Crystal record: Cd3Sc2SiO8 (Cm)

This crystal was built from Cd3Ga2SiO8 (Cm; itself made from InGaZnO4 by substitution) by replacing Ga by Sc.

Method
The geometry is from LDA (VASP, 520 eV cutoff) under symmetry constraints. Single-point runs followed with r2SCAN (VASP). Values from the machine-learned potential SevenNet-0 follow a separate relaxation.

Computing times, on virtual CPUs of a shared server
Method | k-points | One run
LDA (VASP) | 8×4×8 | 3.6 min on 4 CPUs
r2SCAN (VASP) | 8×4×8 | 5.2 min on 8 CPUs
SevenNet-0 | n/a | under 1 s on 1 CPU
One run is the wall time to compute the 14-atom cell from scratch, at fixed geometry with those k-points, plus any analysis of its bands, orbitals and charges, which differs between methods.

A machine-learned potential finds that this structure, once disturbed, distorts and gains at least 178 meV per atom.

Structure
data_Cd3Sc2SiO8
_symmetry_space_group_name_H-M 'Cm'
_symmetry_Int_Tables_number 8
_cell_length_a 18.005
_cell_length_b 3.17
_cell_length_c 6.098
_cell_angle_alpha 90
_cell_angle_beta 99.59
_cell_angle_gamma 90
loop_
_atom_site_label
_atom_site_fract_x
_atom_site_fract_y
_atom_site_fract_z
O1 0.4477 0 0.0455
O2 0.0511 0 0.2625
O3 0.1824 0 0.0761
O4 0.2885 0 0.4448
O5 0.9672 0 0.6976
O6 0.5627 0 0.9193
O7 0.6547 0 0.5616
O8 0.7896 0 0.9293
Si1 0.0076 0 0.9851
Sc1 0.1714 0 0.3851
Sc2 0.6764 0 0.8946
Cd1 0.3398 0 0.1513
Cd2 0.8471 0 0.6562
Cd3 0.5138 0 0.4909

Properties
Band gap (eV): LDA gives 1.16, r2SCAN gives 1.62
Formation energy (eV/atom): LDA gives −2.404, SevenNet-0 gives −2.090
Volume per atom (Å³): LDA gives 12.26, SevenNet-0 gives 13.10
Harmonic-mean electron mass (m_e): LDA gives 0.301, r2SCAN gives 0.338

In LDA the gap is indirect; the valence edge is mainly O p.

Stability
At 0 K, SevenNet-0 finds it unstable, with imaginary vibration at the zone centre (down to 322i cm⁻¹).